K2YCoO4 (Pm)

K2YCoO4 was modelled from Na2AuCoO4 (Amm2) by replacing Na by K, then replacing Au by Y.

The geometry is from HSE06 (our DFT code, 420 eV cutoff) under symmetry constraints. Single-point runs followed with r2SCAN+rVV10 (our DFT code). Values from r2SCAN (our DFT code) follow a separate relaxation.

Computing times, on virtual CPUs of a shared AMD EPYC server
Method | k-points | One run
HSE06 (our DFT code) | 2×2×2 | 3.1 min on 1 CPU
r2SCAN (our DFT code) | 5×4×4 | 3.9 min on 2 CPUs
r2SCAN+rVV10 (our DFT code) | 5×4×4 | 97 s on 2 CPUs
LC-ωPBE (VASP) | 3×2×2 | not given
One run is the wall time to compute the 16-atom cell from scratch, at fixed geometry with those k-points, plus any analysis of its bands, orbitals and charges, which differs between methods. Semilocal runs correct the energies, forces and stresses of HSE06 (our DFT code) for a coarse k-mesh, and a single run's time leaves them out.

An atom moved by 1.0 Å as the cell relaxed, so its bonds may not be those that it was built with. The cell's proportions changed by 50% as it relaxed. The HSE06 k-mesh is coarse, which can put its gap about 0.1 eV off. Bulk K2YCoO4 was computed with one antiparallel order, which can lower its symmetry. At its relaxed geometry under PBEsol, the parallel order ends within 15 meV per magnetic atom, so the true order is left open.

data_K2YCoO4
_symmetry_space_group_name_H-M 'Pm'
_symmetry_Int_Tables_number 6
_cell_length_a 3.453
_cell_length_b 5.558
_cell_length_c 6.27
_cell_angle_alpha 90
_cell_angle_beta 93.81
_cell_angle_gamma 90
loop_
_atom_site_label
_atom_site_fract_x
_atom_site_fract_y
_atom_site_fract_z
O1 0.5057 0.2481 0.7475
O2 0.1482 0.2369 0.3754
K1 0.0132 0 0.0139
K2 0.5859 0.5 0.1465
Co1 0.3557 0 0.5502
Y1 0.0265 0.5 0.622

Property | HSE06 | r2SCAN | r2SCAN+rVV10
Band gap (eV) | 3.56 | 0.53 | 0.27
Formation energy (eV/atom) | −1.989 | −2.017 | n/a
Volume per atom (Å³) | 15.00 | 15.10 | n/a

LC-ωPBE typically makes a semiconductor's gap 4.5 eV too wide. The hybrid LC-ωPBE in the program VASP disagrees on the band gap, giving 9.17 eV. PBEsol+DMFT in the program w2dynamics has no result, as its Monte Carlo chains stayed in different states.

At 0 K, HSE06 finds no imaginary vibration at the zone centre.